Monoclinic ZnHgV2O7 from first principles

This crystal was derived from Zn2V2O7 (C2/m) by replacing 50% of the Zn by Hg in an ordered pattern, then rearranging the Hg and Zn atoms into a pattern of space group C2.

Method
We optimised the atoms and lattice with plane-wave r2SCAN in VASP, keeping the symmetry. We then ran the hybrid HSE06 (VASP) on the result. For comparison we relaxed it with PBEsol (VASP).

Computing times, on virtual CPUs of a shared Intel Xeon server
Method | k-points | One run
r2SCAN (VASP) | 3×3×3 | 4.3 min on 6 CPUs
PBEsol (VASP) | 3×3×3 | 3.1 min on 2 CPUs
HSE06 (VASP) | 2×2×2 | 6.4 min on 16 CPUs
One run is the wall time to compute the 22-atom cell from scratch, at fixed geometry with those k-points, plus any analysis of its bands, orbitals and charges, which differs between methods.

Spin-orbit coupling is left out of the properties listed below, though the crystal holds Hg. Optical values are for the mean permittivity over polarisations, from direct transitions, broadened by 0.1 eV or more, and lack excitons, local fields and phonons. They have a k-mesh of their own (6×6×6), which can leave them a few per cent off. For HSE06 they come from the transitions of r2SCAN, all moved by the difference between the direct gaps, which can jump by a few tenths of an eV where that gap changes its k-point or its bands. The onset of absorption is not the band gap. In tests on known crystals, it was typically 23% too low in PBEsol and 8% too low in r2SCAN, but 9% too high with the hybrid HSE06. In tests on transparent crystals, the index at 589 nm was typically 11% too high in PBEsol and 6% too high in r2SCAN, and 3 or 4% off with the hybrid HSE06.

Structure
data_ZnHgV2O7
_symmetry_space_group_name_H-M 'C2/m'
_symmetry_Int_Tables_number 12
_cell_length_a 10.706
_cell_length_b 8.732
_cell_length_c 6.917
_cell_angle_alpha 90
_cell_angle_beta 115.09
_cell_angle_gamma 90
loop_
_atom_site_label
_atom_site_fract_x
_atom_site_fract_y
_atom_site_fract_z
O1 0.2895 0 0.3017
O2 0.6404 0 0.0403
O3 0.1437 0 0.547
O4 0.3816 0.3418 0.074
O5 0.1039 0.333 0.3312
V1 0.2165 0 0.0159
V2 0.3067 0 0.5646
Hg1 0 0.2072 0.5
Zn1 0 0.31 0

Stability
In r2SCAN another ordering, of space group C2, lies 2 meV/atom lower.

Properties
Property | r2SCAN | HSE06 | PBEsol
Band gap (eV) | 1.93 | 3.04 | 1.60
Formation energy (eV/atom) | −2.014 | n/a | −1.867
Volume per atom (Å³) | 13.31 | n/a | 13.18
Onset of strong absorption (10 per μm), in eV | 2.83 | 3.80 | 2.41
Reflectance at 589 nm (%) | 20.4 | 15.3 | 24.3
Refractive index at 589 nm | 2.65 | 2.28 | 2.93

In r2SCAN the gap is indirect; the valence edge is mainly O p; the conduction edge is mainly V d.